Relaxed structures from a DFT study of Mg on In's site in InP (F-43m)

They can include metastable forms and reference structures, such as a clean host or a free molecule. Learned potentials proposed many of the starting structures, and made any amorphous part.

A periodic cell (In26MgP27, charge -1), relaxed in r2SCAN+rVV10:
54
Lattice="-8.8286 0 8.8286 0 8.8286 8.8286 -8.8286 8.8286 0" pbc="T T T"
In -5.887 2.943 2.944
P -4.411 4.413 4.417
P -7.359 7.35 4.403
P -10.304 10.291 4.403
In -5.89 5.892 5.888
In -8.83 8.826 5.878
In -11.764 11.769 5.886
P -7.35 4.401 7.357
P -10.299 7.347 7.361
P -4.403 7.348 7.359
P -13.249 10.295 7.35
P -7.354 10.293 7.358
P -10.297 13.243 7.358
In -8.826 5.873 8.833
In -11.781 8.826 8.828
In -5.874 8.827 8.832
In -8.824 11.776 8.832
Mg -8.822 17.593 8.836
In -14.74 11.737 8.854
In -11.76 14.719 8.857
P -16.235 10.25 10.248
P -10.303 4.401 10.307
P -13.252 7.35 10.301
P -7.352 7.349 10.304
P -10.296 10.29 10.302
P -4.405 10.295 10.309
P -13.246 13.22 10.293
P -7.354 13.248 10.305
P -10.286 16.194 10.283
In -14.741 8.859 11.745
In -17.631 11.737 11.742
In -11.767 5.894 11.771
In -8.823 8.826 11.785
In -11.775 11.766 11.781
In -14.713 14.693 11.773
In -8.864 14.721 11.762
In -11.759 17.619 11.757
P -13.24 10.275 13.245
P -16.194 13.22 13.237
P -13.241 16.17 13.243
P -10.296 7.35 13.258
P -7.348 10.295 13.257
P -10.286 13.219 13.257
In -11.742 8.858 14.745
In -14.703 11.769 14.708
In -17.624 14.72 14.729
In -11.771 14.696 14.715
In -14.725 17.62 14.728
In -8.853 11.734 14.752
P -10.242 10.241 16.248
P -13.231 13.222 16.2
P -16.199 16.197 16.203
In -11.739 11.737 17.635
In -14.724 14.722 17.627

A periodic cell (In26MgP27, charge +1), relaxed in r2SCAN+rVV10:
54
Lattice="-8.8286 0 8.8286 0 8.8286 8.8286 -8.8286 8.8286 0" pbc="T T T"
In -5.851 2.952 2.983
In -5.865 8.671 2.964
P -4.415 4.502 4.414
P -7.464 7.373 4.374
P -10.336 10.327 4.361
In -2.976 2.963 5.848
In -5.849 6.035 5.843
In -3.039 8.644 5.789
In -8.881 8.903 5.866
In -5.893 11.747 5.893
In -8.784 14.591 5.866
In -8.714 2.971 6.016
P -7.324 4.639 7.316
P -10.335 7.408 7.32
P -13.293 10.326 7.313
P -7.356 10.282 7.358
P -10.308 13.193 7.351
P -4.377 7.375 7.464
P -9.62 1.659 8.048
In -5.982 3.009 8.7
In -8.827 6.037 8.83
In -11.79 8.904 8.773
In -8.826 11.753 8.832
In -5.843 14.566 8.777
In -5.869 8.905 8.883
In -11.789 14.593 8.877
Mg -8.77 17.078 8.885
In -11.645 2.975 8.954
P -7.989 1.715 9.657
P -13.284 7.375 10.19
P -10.338 4.639 10.336
P -7.319 7.409 10.339
P -10.301 10.282 10.301
P -4.357 10.316 10.347
P -13.323 13.137 10.304
P -7.342 13.19 10.315
P -10.365 16.01 10.39
In -8.946 3.007 11.67
In -11.818 6.034 11.804
In -8.778 8.903 11.79
In -11.766 11.748 11.763
In -8.877 14.565 11.816
In -14.717 14.695 11.768
In -11.766 17.588 11.777
P -13.269 10.262 13.216
P -16.178 13.138 13.164
P -13.238 16.135 13.247
P -10.198 7.372 13.279
P -7.317 10.315 13.303
P -10.304 13.111 13.345
In -11.765 14.687 14.721
In -14.712 17.586 14.716
P -16.098 16.008 16.117
P -13.139 13.109 16.183

A periodic cell (In63MgP64, charge -1), relaxed in r2SCAN+rVV10:
128
Lattice="-11.7714 0 11.7714 0 11.7714 11.7714 -11.7714 11.7714 0" pbc="T T T"
P -4.415 4.415 4.414
P -7.359 7.359 4.413
P -10.302 10.297 4.405
P -13.248 13.241 4.403
In -2.941 2.937 5.879
In -5.887 5.888 5.885
In -8.836 8.834 5.88
In -11.776 11.769 5.871
In -5.886 11.774 5.886
In -8.831 14.71 5.88
P -7.358 4.415 7.357
P -10.302 7.354 7.355
P -4.415 7.358 7.357
P -13.244 10.297 7.354
P -7.357 10.298 7.356
P -16.189 13.24 7.353
P -10.305 13.237 7.354
P -13.245 16.185 7.354
In -8.834 5.882 8.833
In -11.775 8.825 8.827
In -5.882 8.833 8.834
In -14.718 11.768 8.825
In -8.829 11.772 8.827
In -17.662 14.709 8.83
In -11.772 14.714 8.826
In -5.881 14.709 8.831
In -14.711 17.661 8.832
In -8.827 17.654 8.827
P -10.297 4.403 10.298
P -13.241 7.351 10.303
P -7.356 7.354 10.301
P -16.189 10.298 10.3
P -10.301 10.297 10.3
P -4.407 10.296 10.3
P -19.138 13.242 10.295
P -13.245 13.24 10.299
P -7.356 13.237 10.304
P -16.188 16.185 10.298
P -10.303 16.184 10.301
P -13.245 19.133 10.298
In -11.772 5.869 11.772
In -14.717 8.825 11.769
In -8.828 8.824 11.774
In -17.672 11.77 11.768
In -11.772 11.77 11.772
In -5.873 11.769 11.775
In -20.623 14.688 11.798
In -14.717 14.714 11.772
In -8.827 14.714 11.771
In -17.659 17.653 11.776
In -11.772 17.667 11.772
In -5.884 17.653 11.767
In -14.699 20.612 11.799
Mg -11.772 23.523 11.772
P -13.246 4.404 13.246
P -16.188 7.354 13.243
P -10.303 7.351 13.241
P -19.137 10.296 13.242
P -13.243 10.297 13.244
P -7.356 10.298 13.243
P -22.096 13.213 13.218
P -16.189 13.237 13.239
P -10.3 13.24 13.245
P -4.407 13.242 13.248
P -19.131 16.18 13.238
P -13.242 16.184 13.242
P -7.356 16.185 13.245
P -16.187 19.122 13.242
P -10.299 19.134 13.245
P -13.227 22.082 13.225
In -14.71 5.882 14.71
In -17.663 8.834 14.709
In -11.77 8.824 14.716
In -20.621 11.796 14.693
In -14.716 11.772 14.716
In -8.827 11.768 14.718
In -23.517 14.689 14.691
In -17.663 14.71 14.713
In -11.773 14.714 14.717
In -5.882 14.709 14.712
In -20.602 17.648 14.713
In -14.718 17.654 14.717
In -8.834 17.661 14.71
In -17.656 20.593 14.716
In -11.802 20.612 14.698
In -14.699 23.509 14.696
P -13.243 7.354 16.188
P -16.187 10.298 16.187
P -10.3 10.297 16.189
P -19.13 13.236 16.185
P -13.239 13.237 16.189
P -7.355 13.24 16.189
P -22.076 16.18 16.183
P -16.186 16.176 16.187
P -10.299 16.185 16.188
P -19.13 19.12 16.185
P -13.244 19.122 16.187
P -16.188 22.065 16.187
In -14.709 8.834 17.662
In -11.768 11.769 17.672
In -14.713 14.71 17.663
In -8.832 14.709 17.662
In -17.658 17.649 17.658
In -23.538 17.653 17.655
In -11.778 17.652 17.659
In -20.598 20.593 17.659
In -14.718 20.593 17.656
In -17.658 23.532 17.657
P -13.243 10.296 19.138
P -16.185 13.235 19.131
P -10.295 13.242 19.139
P -19.129 16.176 19.129
P -13.239 16.179 19.132
P -22.072 19.122 19.128
P -16.185 19.119 19.13
P -19.127 22.065 19.127
In -14.694 11.795 20.622
In -11.798 14.688 20.624
In -14.713 17.647 20.602
In -23.515 20.613 20.617
In -17.659 20.593 20.598
In -20.617 23.509 20.617
P -13.219 13.213 22.097
P -16.184 16.179 22.077
P -19.127 19.122 22.072
P -22.089 22.083 22.089
In -14.692 14.688 23.517
In -20.617 20.613 23.514

A periodic cell (In26MgP27, charge -1), relaxed in HSE06:
54
Lattice="-8.8286 0 8.8286 0 8.8286 8.8286 -8.8286 8.8286 0" pbc="T T T"
In -5.887 2.942 2.943
P -4.412 4.413 4.416
P -7.358 7.348 4.407
P -10.304 10.291 4.41
In -5.889 5.89 5.889
In -8.829 8.825 5.878
In -11.768 11.769 5.887
P -7.352 4.402 7.357
P -10.298 7.347 7.357
P -4.405 7.347 7.361
P -13.244 10.29 7.354
P -7.355 10.29 7.359
P -10.298 13.24 7.357
In -8.827 5.874 8.83
In -11.777 8.824 8.829
In -5.876 8.824 8.832
In -14.735 11.742 8.849
In -8.827 11.774 8.83
Mg -8.823 17.607 8.834
In -11.762 14.718 8.857
P -10.299 4.402 10.306
P -13.249 7.349 10.301
P -7.353 7.345 10.305
P -16.217 10.265 10.266
P -10.296 10.29 10.304
P -4.408 10.292 10.308
P -13.247 13.221 10.296
P -7.355 13.242 10.303
P -10.293 16.186 10.293
In -17.634 11.741 11.749
In -11.768 5.891 11.77
In -8.824 8.824 11.783
In -14.735 8.855 11.751
In -11.775 11.766 11.78
In -14.709 14.697 11.775
In -8.859 14.718 11.763
In -11.759 17.624 11.759
P -13.238 10.278 13.247
P -16.189 13.222 13.238
P -13.24 16.172 13.246
P -10.296 7.347 13.253
P -7.349 10.292 13.252
P -10.291 13.22 13.254
In -11.746 8.853 14.741
In -8.849 11.74 14.744
In -14.706 11.767 14.709
In -17.626 14.719 14.726
In -11.772 14.697 14.714
In -14.724 17.625 14.728
P -10.261 10.259 16.228
P -13.233 13.22 16.195
P -16.19 16.186 16.195
In -11.744 11.741 17.639
In -14.721 14.718 17.629

A periodic cell (In26MgP27, net moment 1 μB), relaxed in HSE06:
54
Lattice="-8.8286 0 8.8286 0 8.8286 8.8286 -8.8286 8.8286 0" pbc="T T T"
In -5.89 2.953 2.938
P -4.414 4.409 4.414
P -7.362 7.348 4.406
P -10.303 10.292 4.409
In -2.94 2.95 5.887
In -5.892 5.896 5.884
In -8.831 8.831 5.878
P -7.357 4.401 7.353
P -10.301 7.345 7.356
P -4.411 7.345 7.357
P -13.246 10.293 7.354
P -7.356 10.289 7.356
P -10.3 13.242 7.357
In -8.83 5.88 8.828
In -11.778 8.831 8.826
In -5.88 8.83 8.829
In -14.739 11.754 8.848
In -8.83 11.778 8.827
Mg -8.825 17.622 8.83
In -11.766 14.727 8.853
P -10.304 4.401 10.302
P -13.25 7.349 10.296
P -7.356 7.345 10.301
P -16.218 10.264 10.267
P -10.301 10.291 10.302
P -4.412 10.293 10.303
P -13.25 13.223 10.295
P -7.36 13.242 10.297
P -10.298 16.185 10.292
In -14.737 8.86 11.749
In -17.635 11.755 11.746
In -11.773 5.897 11.767
In -8.829 8.83 11.778
In -11.78 11.773 11.777
In -14.713 14.709 11.773
In -8.859 14.727 11.76
In -11.761 17.644 11.757
P -10.301 7.346 13.249
P -13.243 10.278 13.243
P -7.354 10.294 13.245
P -16.19 13.224 13.237
P -10.296 13.222 13.249
P -13.243 16.176 13.242
In -11.753 8.858 14.735
In -14.709 11.773 14.707
In -8.854 11.75 14.738
In -17.632 14.729 14.722
In -11.774 14.709 14.71
In -14.725 17.645 14.723
P -10.268 10.258 16.22
P -13.236 13.223 16.188
P -16.19 16.186 16.188
In -11.749 11.752 17.633
In -14.723 14.727 17.627

A periodic cell (In26MgP27, charge +1), relaxed in HSE06:
54
Lattice="-8.8286 0 8.8286 0 8.8286 8.8286 -8.8286 8.8286 0" pbc="T T T"
In -5.853 2.944 2.979
In -5.84 8.639 2.989
P -4.414 4.487 4.415
P -7.464 7.365 4.38
P -10.331 10.328 4.358
In -3.097 8.592 5.732
In -5.848 6.02 5.842
In -2.973 2.953 5.853
In -8.881 8.902 5.868
In -5.9 11.753 5.899
In -8.778 14.598 5.874
In -8.711 2.978 6.019
P -7.318 4.636 7.316
P -10.334 7.404 7.323
P -13.298 10.327 7.321
P -10.31 13.197 7.347
P -7.36 10.284 7.361
P -4.385 7.366 7.465
P -9.604 1.684 8.061
In -5.98 3.013 8.706
In -8.828 6.025 8.829
In -11.789 8.903 8.774
In -8.827 11.761 8.83
In -5.851 14.572 8.775
In -5.871 8.905 8.883
In -11.781 14.599 8.88
Mg -8.777 17.098 8.879
In -11.641 2.98 8.954
P -7.978 1.727 9.67
P -13.278 7.367 10.19
P -10.339 4.637 10.341
P -7.323 7.404 10.335
P -10.297 10.284 10.297
P -4.353 10.318 10.339
P -13.319 13.144 10.302
P -7.34 13.191 10.317
P -10.364 16.024 10.389
In -8.943 3.011 11.672
In -11.818 6.02 11.806
In -8.777 8.903 11.787
In -11.76 11.753 11.756
In -8.88 14.572 11.807
In -14.716 14.694 11.769
In -11.768 17.593 11.778
P -13.278 10.278 13.208
P -16.182 13.145 13.168
P -13.236 16.133 13.249
P -10.196 7.364 13.272
P -7.323 10.318 13.306
P -10.299 13.114 13.341
In -11.764 14.681 14.722
In -14.709 17.592 14.715
P -16.097 16.023 16.12
P -13.143 13.113 16.189

A periodic cell (In26MgP27, charge -1), relaxed in DD-RSH-CAM:
54
Lattice="-8.8286 0 8.8286 0 8.8286 8.8286 -8.8286 8.8286 0" pbc="T T T"
In -5.887 2.942 2.943
P -4.412 4.413 4.416
P -7.358 7.348 4.406
P -10.304 10.291 4.409
In -5.889 5.891 5.889
In -8.829 8.825 5.878
In -11.768 11.769 5.887
P -7.352 4.402 7.357
P -10.299 7.347 7.357
P -4.404 7.347 7.36
P -13.245 10.291 7.353
P -7.354 10.29 7.359
P -10.298 13.241 7.358
In -8.827 5.873 8.83
In -11.777 8.824 8.829
In -5.876 8.824 8.832
In -14.737 11.74 8.85
In -8.826 11.774 8.83
Mg -8.823 17.605 8.835
In -11.76 14.719 8.857
P -10.3 4.402 10.306
P -13.25 7.35 10.301
P -7.353 7.346 10.305
P -16.223 10.259 10.26
P -10.297 10.29 10.304
P -4.408 10.293 10.308
P -13.247 13.22 10.294
P -7.355 13.243 10.303
P -10.288 16.191 10.288
In -14.737 8.856 11.749
In -17.634 11.739 11.747
In -11.768 5.892 11.77
In -8.824 8.824 11.783
In -11.776 11.766 11.781
In -14.709 14.696 11.775
In -8.86 14.719 11.762
In -11.758 17.624 11.758
P -13.238 10.277 13.247
P -16.191 13.222 13.238
P -13.24 16.173 13.246
P -10.296 7.348 13.254
P -7.349 10.293 13.252
P -10.289 13.219 13.255
In -11.744 8.854 14.743
In -8.85 11.737 14.746
In -14.705 11.767 14.709
In -17.626 14.72 14.727
In -11.772 14.696 14.714
In -14.725 17.624 14.729
P -10.255 10.253 16.235
P -13.232 13.22 16.196
P -16.195 16.191 16.2
In -11.742 11.739 17.638
In -14.723 14.72 17.629

A periodic cell (In26MgP27, net moment 1 μB), relaxed in DD-RSH-CAM:
54
Lattice="-8.8286 0 8.8286 0 8.8286 8.8286 -8.8286 8.8286 0" pbc="T T T"
In -5.89 2.953 2.938
P -4.414 4.409 4.414
P -7.361 7.348 4.405
P -10.303 10.293 4.408
In -2.939 2.95 5.887
In -5.891 5.896 5.884
In -8.831 8.831 5.878
P -7.356 4.401 7.353
P -10.301 7.345 7.356
P -4.41 7.346 7.356
P -13.246 10.294 7.354
P -7.356 10.29 7.356
P -10.299 13.243 7.357
In -8.83 5.879 8.828
In -11.778 8.831 8.826
In -5.88 8.829 8.829
In -14.741 11.752 8.849
In -8.83 11.778 8.827
Mg -8.825 17.62 8.831
In -11.765 14.727 8.853
P -10.305 4.401 10.302
P -13.251 7.35 10.296
P -7.357 7.346 10.301
P -16.224 10.258 10.26
P -10.301 10.291 10.302
P -4.412 10.294 10.303
P -13.25 13.222 10.294
P -7.36 13.243 10.297
P -10.294 16.19 10.287
In -14.739 8.861 11.747
In -17.634 11.753 11.745
In -11.773 5.897 11.767
In -8.829 8.83 11.779
In -11.78 11.772 11.778
In -14.712 14.709 11.773
In -8.86 14.728 11.759
In -11.76 17.644 11.756
P -10.301 7.347 13.25
P -13.243 10.277 13.243
P -7.355 10.295 13.245
P -16.191 13.224 13.237
P -10.295 13.222 13.249
P -13.242 16.177 13.242
In -11.751 8.859 14.737
In -8.855 11.748 14.74
In -14.708 11.773 14.707
In -17.631 14.73 14.723
In -11.774 14.708 14.71
In -14.726 17.645 14.724
P -10.262 10.252 16.226
P -13.236 13.223 16.19
P -16.194 16.192 16.192
In -11.747 11.75 17.632
In -14.725 14.729 17.626

A periodic cell (In26MgP27, charge +1), relaxed in DD-RSH-CAM:
54
Lattice="-8.8286 0 8.8286 0 8.8286 8.8286 -8.8286 8.8286 0" pbc="T T T"
In -5.853 2.943 2.98
In -5.859 8.661 2.97
P -4.414 4.49 4.415
P -7.465 7.371 4.373
P -10.329 10.329 4.357
In -5.846 6.028 5.84
In -3.074 8.62 5.755
In -2.973 2.952 5.853
In -8.88 8.902 5.867
In -5.898 11.75 5.898
In -8.777 14.597 5.874
In -8.715 2.972 6.025
P -7.316 4.638 7.313
P -10.334 7.404 7.323
P -13.298 10.327 7.322
P -10.311 13.198 7.347
P -7.36 10.284 7.361
P -4.377 7.371 7.465
P -9.608 1.661 8.059
In -5.984 3.009 8.708
In -8.828 6.025 8.829
In -11.79 8.903 8.775
In -8.827 11.761 8.83
In -5.849 14.57 8.774
In -5.87 8.905 8.881
In -11.782 14.598 8.882
Mg -8.775 17.087 8.881
In -11.636 2.975 8.952
P -7.982 1.713 9.665
P -13.286 7.373 10.189
P -10.341 4.639 10.343
P -7.322 7.405 10.335
P -10.297 10.284 10.297
P -4.352 10.319 10.338
P -13.321 13.141 10.303
P -7.34 13.192 10.317
P -10.362 16.025 10.388
In -8.94 3.007 11.668
In -11.82 6.028 11.807
In -8.778 8.903 11.788
In -11.761 11.75 11.758
In -8.882 14.57 11.809
In -14.716 14.694 11.77
In -11.767 17.594 11.777
P -13.278 10.272 13.207
P -16.181 13.141 13.166
P -13.236 16.136 13.249
P -10.196 7.369 13.279
P -7.325 10.319 13.307
P -10.3 13.109 13.345
In -11.764 14.681 14.721
In -14.711 17.593 14.716
P -16.098 16.024 16.122
P -13.139 13.108 16.188
